Relaxed structures: Zr4CN3

Films of Zr4CN3 with (110) faces were cut to different thicknesses. Each has the bulk's composition, and bare surfaces. Indices refer to the conventional cell of the ordered crystal (P4/mmm). On the cubic axes of the simpler crystal in which C and N aren't told apart, (110) is of the type {100}. The in-plane lattice was held at the bulk's, and all atoms relaxed.

The (110) surface of Zr4CN3 (P4/mmm), 4.6 Å film, relaxed in r2SCAN:
16
Lattice="9.2376 0 0 0 4.6179 0 0 0 15.2902" pbc="T T F"
C 0 2.309 6.43
N 2.342 0 6.511
N 6.895 0 6.511
N 4.619 2.309 6.546
Zr 0 0 6.557
Zr 4.619 0 6.582
Zr 2.275 2.309 6.574
Zr 6.962 2.309 6.574
Zr 2.275 0 8.716
N 4.619 0 8.745
Zr 6.962 0 8.716
Zr 0 2.309 8.733
Zr 4.619 2.309 8.708
N 2.342 2.309 8.779
N 6.895 2.309 8.779
C 0 0 8.86

The (110) surface of Zr4CN3 (P4/mmm), 4.6 Å film, relaxed in PBEsol:
16
Lattice="9.1694 0 0 0 4.5816 0 0 0 15.2902" pbc="T T F"
N 2.312 0 6.499
N 6.857 0 6.499
C 0 2.291 6.468
N 4.585 2.291 6.506
Zr 0 0 6.561
Zr 4.585 0 6.6
Zr 2.284 2.291 6.595
Zr 6.886 2.291 6.595
Zr 2.284 0 8.696
Zr 6.886 0 8.696
Zr 0 2.291 8.729
Zr 4.585 2.291 8.69
C 0 0 8.822
N 4.585 0 8.784
N 2.312 2.291 8.791
N 6.857 2.291 8.791

The (110) surface of Zr4CN3 (P4/mmm), 4.6 Å film, relaxed in r2SCAN+D3(BJ):
16
Lattice="9.2065 0 0 0 4.6022 0 0 0 15.2902" pbc="T T F"
C 0 2.301 6.428
N 2.333 0 6.51
N 6.873 0 6.51
N 4.603 2.301 6.541
Zr 0 0 6.555
Zr 4.603 0 6.58
Zr 2.27 2.301 6.571
Zr 6.936 2.301 6.571
Zr 2.27 0 8.719
N 4.603 0 8.749
Zr 6.936 0 8.719
Zr 0 2.301 8.735
Zr 4.603 2.301 8.711
N 2.333 2.301 8.78
N 6.873 2.301 8.78
C 0 0 8.862

The (110) surface of Zr4CN3 (P4/mmm), 6.9 Å film, relaxed in r2SCAN:
24
Lattice="9.2376 0 0 0 4.6179 0 0 0 17.5805" pbc="T T F"
C 0 2.309 6.388
N 2.359 0 6.468
N 6.879 0 6.468
N 4.619 2.309 6.456
Zr 0 0 6.556
Zr 4.619 0 6.633
Zr 2.285 2.309 6.61
Zr 6.952 2.309 6.61
C 0 0 8.79
Zr 2.27 0 8.79
N 4.619 0 8.79
Zr 6.967 0 8.79
Zr 0 2.309 8.79
N 2.315 2.309 8.79
Zr 4.619 2.309 8.79
N 6.922 2.309 8.79
Zr 4.619 0 10.947
Zr 0 0 11.025
Zr 2.285 2.309 10.971
Zr 6.952 2.309 10.971
N 2.359 0 11.112
N 6.879 0 11.112
N 4.619 2.309 11.124
C 0 2.309 11.193

The (110) surface of Zr4CN3 (P4/mmm), 6.9 Å film, relaxed in PBEsol:
24
Lattice="9.1694 0 0 0 4.5816 0 0 0 17.5805" pbc="T T F"
C 0 2.291 6.42
N 2.33 0 6.478
N 6.84 0 6.478
N 4.585 2.291 6.464
Zr 0 0 6.572
Zr 4.585 0 6.647
Zr 2.28 2.291 6.629
Zr 6.889 2.291 6.629
C 0 0 8.79
Zr 2.265 0 8.79
N 4.585 0 8.79
Zr 6.904 0 8.79
Zr 0 2.291 8.79
N 2.293 2.291 8.79
Zr 4.585 2.291 8.79
N 6.877 2.291 8.79
Zr 4.585 0 10.933
Zr 0 0 11.009
Zr 2.28 2.291 10.952
Zr 6.889 2.291 10.952
N 2.33 0 11.103
N 6.84 0 11.103
N 4.585 2.291 11.117
C 0 2.291 11.16

The (110) surface of Zr4CN3 (P4/mmm), 6.9 Å film, relaxed in r2SCAN+D3(BJ):
24
Lattice="9.2065 0 0 0 4.6022 0 0 0 17.5805" pbc="T T F"
C 0 2.301 6.386
N 2.349 0 6.468
N 6.857 0 6.468
N 4.603 2.301 6.455
Zr 0 0 6.556
Zr 4.603 0 6.634
Zr 2.279 2.301 6.611
Zr 6.927 2.301 6.611
C 0 0 8.79
Zr 2.264 0 8.79
N 4.603 0 8.79
Zr 6.943 0 8.79
Zr 0 2.301 8.79
N 2.309 2.301 8.79
Zr 4.603 2.301 8.79
N 6.898 2.301 8.79
Zr 4.603 0 10.947
Zr 0 0 11.025
Zr 2.279 2.301 10.97
Zr 6.927 2.301 10.97
N 2.349 0 11.113
N 6.857 0 11.113
N 4.603 2.301 11.126
C 0 2.301 11.194

The (110) surface of Zr4CN3 (P4/mmm), 9.2 Å film, relaxed in r2SCAN:
32
Lattice="9.2376 0 0 0 4.6179 0 0 0 19.8707" pbc="T T F"
C 0 2.309 6.379
Zr 0 0 6.537
N 2.354 0 6.506
N 6.884 0 6.506
N 4.619 2.309 6.486
Zr 4.619 0 6.615
Zr 2.284 2.309 6.595
Zr 6.954 2.309 6.595
C 0 0 8.699
N 4.619 0 8.695
N 2.317 2.309 8.701
N 6.921 2.309 8.701
Zr 2.282 0 8.849
Zr 6.955 0 8.849
Zr 0 2.309 8.816
Zr 4.619 2.309 8.862
Zr 4.619 0 11.009
Zr 2.282 2.309 11.021
Zr 6.955 2.309 11.021
Zr 0 0 11.055
N 2.317 0 11.17
N 6.921 0 11.17
C 0 2.309 11.171
N 4.619 2.309 11.175
Zr 2.284 0 13.275
Zr 6.954 0 13.275
Zr 0 2.309 13.334
Zr 4.619 2.309 13.255
N 4.619 0 13.385
N 2.354 2.309 13.365
N 6.884 2.309 13.365
C 0 0 13.491

The (110) surface of Zr4CN3 (P4/mmm), 9.2 Å film, relaxed in PBEsol:
32
Lattice="9.1694 0 0 0 4.5816 0 0 0 19.8707" pbc="T T F"
C 0 2.291 6.419
N 2.328 0 6.526
N 6.842 0 6.526
N 4.585 2.291 6.503
Zr 0 0 6.56
Zr 4.585 0 6.641
Zr 2.278 2.291 6.627
Zr 6.892 2.291 6.627
C 0 0 8.719
N 4.585 0 8.725
N 2.298 2.291 8.73
N 6.872 2.291 8.73
Zr 0 2.291 8.817
Zr 2.271 0 8.852
Zr 6.898 0 8.852
Zr 4.585 2.291 8.857
Zr 4.585 0 11.013
Zr 2.271 2.291 11.019
Zr 6.898 2.291 11.019
Zr 0 0 11.054
N 2.298 0 11.141
N 6.872 0 11.141
N 4.585 2.291 11.146
C 0 2.291 11.152
Zr 2.278 0 13.243
Zr 6.892 0 13.243
Zr 4.585 2.291 13.23
Zr 0 2.291 13.311
N 2.328 2.291 13.345
N 6.842 2.291 13.345
N 4.585 0 13.368
C 0 0 13.452

The (110) surface of Zr4CN3 (P4/mmm), 9.2 Å film, relaxed in r2SCAN+D3(BJ):
32
Lattice="9.2065 0 0 0 4.6022 0 0 0 19.8707" pbc="T T F"
C 0 2.301 6.379
Zr 0 0 6.539
N 2.345 0 6.508
N 6.862 0 6.508
N 4.603 2.301 6.486
Zr 4.603 0 6.616
Zr 2.277 2.301 6.598
Zr 6.929 2.301 6.598
C 0 0 8.701
N 4.603 0 8.698
N 2.309 2.301 8.703
N 6.897 2.301 8.703
Zr 0 2.301 8.819
Zr 2.276 0 8.852
Zr 6.93 0 8.852
Zr 4.603 2.301 8.863
Zr 4.603 0 11.008
Zr 2.276 2.301 11.019
Zr 6.93 2.301 11.019
Zr 0 0 11.052
N 2.309 0 11.167
N 6.897 0 11.167
C 0 2.301 11.169
N 4.603 2.301 11.173
Zr 2.277 0 13.272
Zr 6.929 0 13.272
Zr 0 2.301 13.332
Zr 4.603 2.301 13.254
N 4.603 0 13.385
N 2.345 2.301 13.363
N 6.862 2.301 13.363
C 0 0 13.491

The (110) surface of Zr4CN3 (P4/mmm), 11.5 Å film, relaxed in r2SCAN:
40
Lattice="9.2376 0 0 0 4.6179 0 0 0 22.161" pbc="T T F"
C 0 2.309 6.374
Zr 0 0 6.512
N 2.357 0 6.471
N 6.881 0 6.471
N 4.619 2.309 6.47
Zr 4.619 0 6.612
Zr 2.298 2.309 6.58
Zr 6.939 2.309 6.58
C 0 0 8.725
Zr 2.277 0 8.786
N 4.619 0 8.78
Zr 6.961 0 8.786
Zr 0 2.309 8.774
N 2.322 2.309 8.761
Zr 4.619 2.309 8.797
N 6.915 2.309 8.761
Zr 0 0 11.08
N 2.34 0 11.08
Zr 4.619 0 11.08
N 6.898 0 11.08
C 0 2.309 11.08
Zr 2.274 2.309 11.08
N 4.619 2.309 11.08
Zr 6.964 2.309 11.08
C 0 0 13.436
Zr 2.277 0 13.375
N 4.619 0 13.381
Zr 6.961 0 13.375
Zr 0 2.309 13.387
N 2.322 2.309 13.4
Zr 4.619 2.309 13.364
N 6.915 2.309 13.4
Zr 4.619 0 15.549
Zr 0 0 15.649
Zr 2.298 2.309 15.581
Zr 6.939 2.309 15.581
N 2.357 0 15.69
N 6.881 0 15.69
N 4.619 2.309 15.691
C 0 2.309 15.787

The (110) surface of Zr4CN3 (P4/mmm), 11.5 Å film, relaxed in PBEsol:
40
Lattice="9.1694 0 0 0 4.5816 0 0 0 22.161" pbc="T T F"
C 0 2.291 6.421
Zr 0 0 6.548
N 2.329 0 6.495
N 6.84 0 6.495
N 4.585 2.291 6.492
Zr 4.585 0 6.643
Zr 2.292 2.291 6.618
Zr 6.878 2.291 6.618
C 0 0 8.746
Zr 2.271 0 8.802
N 4.585 0 8.801
Zr 6.899 0 8.802
Zr 0 2.291 8.791
N 2.3 2.291 8.785
Zr 4.585 2.291 8.811
N 6.869 2.291 8.785
Zr 0 0 11.08
N 2.315 0 11.08
Zr 4.585 0 11.08
N 6.854 0 11.08
C 0 2.291 11.08
Zr 2.269 2.291 11.08
N 4.585 2.291 11.08
Zr 6.9 2.291 11.08
Zr 4.585 2.291 13.35
C 0 0 13.415
Zr 2.271 0 13.359
N 4.585 0 13.36
Zr 6.899 0 13.359
Zr 0 2.291 13.37
N 2.3 2.291 13.376
N 6.869 2.291 13.376
Zr 4.585 0 15.518
Zr 2.292 2.291 15.543
Zr 6.878 2.291 15.543
Zr 0 0 15.613
N 2.329 0 15.666
N 6.84 0 15.666
C 0 2.291 15.74
N 4.585 2.291 15.669

The (110) surface of Zr4CN3 (P4/mmm), 11.5 Å film, relaxed in r2SCAN+D3(BJ):
40
Lattice="9.2065 0 0 0 4.6022 0 0 0 22.161" pbc="T T F"
C 0 2.301 6.379
Zr 0 0 6.519
N 2.348 0 6.476
N 6.859 0 6.476
N 4.603 2.301 6.474
Zr 4.603 0 6.618
Zr 2.292 2.301 6.588
Zr 6.915 2.301 6.588
C 0 0 8.731
Zr 2.269 0 8.791
N 4.603 0 8.786
Zr 6.937 0 8.791
Zr 0 2.301 8.78
N 2.315 2.301 8.768
Zr 4.603 2.301 8.803
N 6.892 2.301 8.768
Zr 0 0 11.08
N 2.332 0 11.08
Zr 4.603 0 11.08
N 6.875 0 11.08
C 0 2.301 11.08
Zr 2.269 2.301 11.08
N 4.603 2.301 11.08
Zr 6.938 2.301 11.08
C 0 0 13.43
Zr 2.269 0 13.37
N 4.603 0 13.375
Zr 6.937 0 13.37
Zr 0 2.301 13.381
N 2.315 2.301 13.393
Zr 4.603 2.301 13.358
N 6.892 2.301 13.393
Zr 4.603 0 15.543
Zr 0 0 15.642
Zr 2.292 2.301 15.573
Zr 6.915 2.301 15.573
N 2.348 0 15.685
N 6.859 0 15.685
N 4.603 2.301 15.687
C 0 2.301 15.782
